Relaxed structures: Ag8Pb

In Ag8Pb, every Pb atom was replaced by Al, Ga or Sn. Each began in the structure of Ag8Pb, and the atoms and the lattice relaxed within its symmetry.

Ag8Pb (I4/mmm), relaxed in PBEsol (our DFT code):
{"group": "I4/mmm", "cell": {"a": 8.788, "c": 4.139}, "sites": [["Ag", "8h", 0.1727, 0.1727, 0.5], ["Ag", "8i", 0, 0.3389, 0], ["Pb", "2a", 0, 0, 0]]}

Ag8Pb (I4/mmm), relaxed in LDA (VASP):
{"group": "I4/mmm", "cell": {"a": 8.677, "c": 4.092}, "sites": [["Ag", "8h", 0.1727, 0.1727, 0.5], ["Ag", "8i", 0, 0.3388, 0], ["Pb", "2a", 0, 0, 0]]}

Ag8Pb (I4/mmm), relaxed in vdW-DF2 (VASP):
{"group": "I4/mmm", "cell": {"a": 9.447, "c": 4.369}, "sites": [["Ag", "8h", 0.1756, 0.1756, 0.5], ["Ag", "8i", 0, 0.3412, 0], ["Pb", "2a", 0, 0, 0]]}

Ag8Pb (I4/mmm), relaxed in r2SCAN+SOC (our DFT code):
{"group": "I4/mmm", "cell": {"a": 8.894, "c": 4.188}, "sites": [["Ag", "8h", 0.1732, 0.1732, 0.5], ["Ag", "8i", 0, 0.3395, 0], ["Pb", "2a", 0, 0, 0]]}

Ag8Pb (I4/mmm), relaxed in HSE06 (our DFT code):
{"group": "I4/mmm", "cell": {"a": 8.963, "c": 4.22}, "sites": [["Ag", "8h", 0.1725, 0.1725, 0.5], ["Ag", "8i", 0, 0.3388, 0], ["Pb", "2a", 0, 0, 0]]}

Ag8Al (I4/mmm), relaxed in PBEsol (our DFT code):
{"group": "I4/mmm", "cell": {"a": 8.556, "c": 4.048}, "sites": [["Ag", "8h", 0.1642, 0.1642, 0.5], ["Ag", "8i", 0, 0.3309, 0], ["Al", "2a", 0, 0, 0]]}

Ag8Al (I4/mmm), relaxed in vdW-DF2 (VASP):
{"group": "I4/mmm", "cell": {"a": 9.062, "c": 4.301}, "sites": [["Ag", "8h", 0.1633, 0.1633, 0.5], ["Ag", "8i", 0, 0.3302, 0], ["Al", "2a", 0, 0, 0]]}

Ag8Al (I4/mmm), relaxed in r2SCAN+SOC (our DFT code):
{"group": "I4/mmm", "cell": {"a": 8.594, "c": 4.142}, "sites": [["Ag", "8h", 0.164, 0.164, 0.5], ["Ag", "8i", 0, 0.3304, 0], ["Al", "2a", 0, 0, 0]]}

Ag8Al (I4/mmm), relaxed in HSE06 (our DFT code):
{"group": "I4/mmm", "cell": {"a": 8.636, "c": 4.199}, "sites": [["Ag", "8h", 0.1641, 0.1641, 0.5], ["Ag", "8i", 0, 0.3301, 0], ["Al", "2a", 0, 0, 0]]}

Ag8Ga (I4/mmm), relaxed in PBEsol (our DFT code):
{"group": "I4/mmm", "cell": {"a": 8.528, "c": 4.093}, "sites": [["Ag", "8h", 0.1652, 0.1652, 0.5], ["Ag", "8i", 0, 0.3316, 0], ["Ga", "2a", 0, 0, 0]]}

Ag8Ga (I4/mmm), relaxed in vdW-DF2 (VASP):
{"group": "I4/mmm", "cell": {"a": 9.141, "c": 4.329}, "sites": [["Ag", "8h", 0.1667, 0.1667, 0.5], ["Ag", "8i", 0, 0.3338, 0], ["Ga", "2a", 0, 0, 0]]}

Ag8Ga (I4/mmm), relaxed in r2SCAN+SOC (our DFT code):
{"group": "I4/mmm", "cell": {"a": 8.598, "c": 4.165}, "sites": [["Ag", "8h", 0.1651, 0.1651, 0.5], ["Ag", "8i", 0, 0.3316, 0], ["Ga", "2a", 0, 0, 0]]}

Ag8Ga (I4/mmm), relaxed in HSE06 (our DFT code):
{"group": "I4/mmm", "cell": {"a": 8.665, "c": 4.203}, "sites": [["Ag", "8h", 0.1651, 0.1651, 0.5], ["Ag", "8i", 0, 0.3314, 0], ["Ga", "2a", 0, 0, 0]]}

Ag8Sn (I4/mmm), relaxed in r2SCAN (our DFT code):
{"group": "I4/mmm", "cell": {"a": 8.806, "c": 4.165}, "sites": [["Ag", "8h", 0.1695, 0.1695, 0.5], ["Ag", "8i", 0, 0.3366, 0], ["Sn", "2a", 0, 0, 0]]}

Ag8Sn (I4/mmm), relaxed in PBEsol (our DFT code):
{"group": "I4/mmm", "cell": {"a": 8.693, "c": 4.12}, "sites": [["Ag", "8h", 0.1692, 0.1692, 0.5], ["Ag", "8i", 0, 0.3361, 0], ["Sn", "2a", 0, 0, 0]]}

Ag8Sn (I4/mmm), relaxed in LDA (VASP):
{"group": "I4/mmm", "cell": {"a": 8.587, "c": 4.075}, "sites": [["Ag", "8h", 0.1693, 0.1693, 0.5], ["Ag", "8i", 0, 0.3362, 0], ["Sn", "2a", 0, 0, 0]]}

Ag8Sn (I4/mmm), relaxed in vdW-DF2 (VASP):
{"group": "I4/mmm", "cell": {"a": 9.315, "c": 4.353}, "sites": [["Ag", "8h", 0.1716, 0.1716, 0.5], ["Ag", "8i", 0, 0.3383, 0], ["Sn", "2a", 0, 0, 0]]}

Ag8Sn (I4/mmm), relaxed in r2SCAN+SOC (our DFT code):
{"group": "I4/mmm", "cell": {"a": 8.795, "c": 4.167}, "sites": [["Ag", "8h", 0.1695, 0.1695, 0.5], ["Ag", "8i", 0, 0.3365, 0], ["Sn", "2a", 0, 0, 0]]}

Ag8Sn (I4/mmm), relaxed in HSE06 (our DFT code):
{"group": "I4/mmm", "cell": {"a": 8.865, "c": 4.191}, "sites": [["Ag", "8h", 0.1689, 0.1689, 0.5], ["Ag", "8i", 0, 0.336, 0], ["Sn", "2a", 0, 0, 0]]}

Ag8Ga (I4/mmm), held on the lattice of Ag8Pb, relaxed in r2SCAN (our DFT code):
{"group": "I4/mmm", "cell": {"a": 8.914, "c": 4.181}, "sites": [["Ag", "8h", 0.1652, 0.1652, 0.5], ["Ag", "8i", 0, 0.3327, 0], ["Ga", "2a", 0, 0, 0]]}

Ag8Ga (I4/mmm), held on the lattice of Ag8Pb, relaxed in PBEsol (our DFT code):
{"group": "I4/mmm", "cell": {"a": 8.789, "c": 4.138}, "sites": [["Ag", "8h", 0.1654, 0.1654, 0.5], ["Ag", "8i", 0, 0.3324, 0], ["Ga", "2a", 0, 0, 0]]}

Ag8Ga (I4/mmm), held on the lattice of Ag8Pb, relaxed in vdW-DF2 (VASP):
{"group": "I4/mmm", "cell": {"a": 9.447, "c": 4.369}, "sites": [["Ag", "8h", 0.1684, 0.1684, 0.5], ["Ag", "8i", 0, 0.3352, 0], ["Ga", "2a", 0, 0, 0]]}

Ag8Ga (I4/mmm), held on the lattice of Ag8Pb, relaxed in r2SCAN+SOC (our DFT code):
{"group": "I4/mmm", "cell": {"a": 8.894, "c": 4.188}, "sites": [["Ag", "8h", 0.1652, 0.1652, 0.5], ["Ag", "8i", 0, 0.3327, 0], ["Ga", "2a", 0, 0, 0]]}

Ag8Ga (I4/mmm), held on the lattice of Ag8Pb, relaxed in HSE06 (our DFT code):
{"group": "I4/mmm", "cell": {"a": 8.965, "c": 4.218}, "sites": [["Ag", "8h", 0.165, 0.165, 0.5], ["Ag", "8i", 0, 0.3325, 0], ["Ga", "2a", 0, 0, 0]]}
